Relaxed structures: Rb2KInF6

In Rb2KInF6, every In atom was replaced by Al, Sc or As. Each began in the structure of Rb2KInF6, and the atoms and the lattice relaxed within its symmetry.

Rb2KInF6 (Fm-3m), unstable to distortion according to a learned potential, relaxed in r2SCAN (VASP):
{"group": "Fm-3m", "cell": {"a": 9.126}, "sites": [["F", "24e", 0, 0, 0.2275], ["In", "4a", 0, 0, 0], ["K", "4b", 0, 0, 0.5], ["Rb", "8c", 0.25, 0.25, 0.25]]}

Rb2KAlF6 (Fm-3m), relaxed in r2SCAN (VASP):
{"group": "Fm-3m", "cell": {"a": 8.65}, "sites": [["Al", "4a", 0, 0, 0], ["F", "24e", 0, 0, 0.2098], ["K", "4b", 0, 0, 0.5], ["Rb", "8c", 0.25, 0.25, 0.25]]}

Rb2KScF6 (Fm-3m), unstable to distortion according to a learned potential, relaxed in r2SCAN (VASP):
{"group": "Fm-3m", "cell": {"a": 9.029}, "sites": [["F", "24e", 0, 0, 0.2234], ["K", "4b", 0, 0, 0.5], ["Rb", "8c", 0.25, 0.25, 0.25], ["Sc", "4a", 0, 0, 0]]}

Rb2KAsF6 (Fm-3m), unstable to distortion according to a learned potential, relaxed in r2SCAN (VASP):
{"group": "Fm-3m", "cell": {"a": 9.075}, "sites": [["As", "4a", 0, 0, 0], ["F", "24e", 0, 0, 0.2256], ["K", "4b", 0, 0, 0.5], ["Rb", "8c", 0.25, 0.25, 0.25]]}

Rb2KAsF6 (Fm-3m), unstable to distortion according to a learned potential, relaxed in PBEsol (Quantum ESPRESSO):
{"group": "Fm-3m", "cell": {"a": 9.083}, "sites": [["As", "4a", 0, 0, 0], ["F", "24e", 0, 0, 0.226], ["K", "4b", 0, 0, 0.5], ["Rb", "8c", 0.25, 0.25, 0.25]]}

Rb2KAsF6 (Fm-3m), held on the lattice of Rb2KInF6, relaxed in r2SCAN (VASP):
{"group": "Fm-3m", "cell": {"a": 9.126}, "sites": [["As", "4a", 0, 0, 0], ["F", "24e", 0, 0, 0.2248], ["K", "4b", 0, 0, 0.5], ["Rb", "8c", 0.25, 0.25, 0.25]]}

Rb2KAsF6 (Fm-3m), held on the lattice of Rb2KInF6, relaxed in PBEsol (Quantum ESPRESSO):
{"group": "Fm-3m", "cell": {"a": 9.111}, "sites": [["As", "4a", 0, 0, 0], ["F", "24e", 0, 0, 0.2255], ["K", "4b", 0, 0, 0.5], ["Rb", "8c", 0.25, 0.25, 0.25]]}
